Relaxed structures: GaP

Films of GaP with (11-20) faces were cut to different thicknesses. Each has the bulk's composition, and bare surfaces. The in-plane lattice was held at the bulk's, and all atoms relaxed.

The (11-20) surface of GaP (P63mc), 3.8 Å film, relaxed in r2SCAN (VASP):
8
Lattice="6.3358 0 0 0 6.6515 0 0 0 14.9152" pbc="T T F"
P 4.081 1.042 6.337
P 0.913 5.609 6.337
Ga 6.221 0.844 7.145
Ga 3.053 5.808 7.145
Ga 3.053 2.482 7.77
Ga 6.221 4.17 7.77
P 0.913 2.284 8.578
P 4.081 4.368 8.578

The (11-20) surface of GaP (P63mc), 5.7 Å film, relaxed in r2SCAN (VASP):
12
Lattice="6.3358 0 0 0 6.6515 0 0 0 16.8303" pbc="T T F"
P 4.002 1.231 6.319
P 0.835 5.42 6.319
Ga 6.194 0.787 6.835
Ga 3.026 5.865 6.835
P 0.885 2.223 8.415
Ga 3.292 2.15 8.415
P 4.053 4.429 8.415
Ga 0.124 4.501 8.415
Ga 6.194 0.787 9.995
Ga 3.026 5.865 9.995
P 4.002 1.231 10.511
P 0.835 5.42 10.511

The (11-20) surface of GaP (P63mc), 7.7 Å film, relaxed in r2SCAN (VASP):
16
Lattice="6.3358 0 0 0 6.6515 0 0 0 18.7455" pbc="T T F"
P 3.992 1.195 6.32
P 0.825 5.456 6.32
Ga 6.165 0.782 6.924
Ga 2.997 5.87 6.924
Ga 3.247 2.188 8.321
Ga 0.08 4.463 8.321
P 0.863 2.225 8.427
P 4.031 4.426 8.427
P 4.031 1.101 10.319
P 0.863 5.551 10.319
Ga 0.08 1.138 10.424
Ga 3.247 5.514 10.424
Ga 2.997 2.544 11.821
Ga 6.165 4.108 11.821
P 0.825 2.13 12.426
P 3.992 4.521 12.426
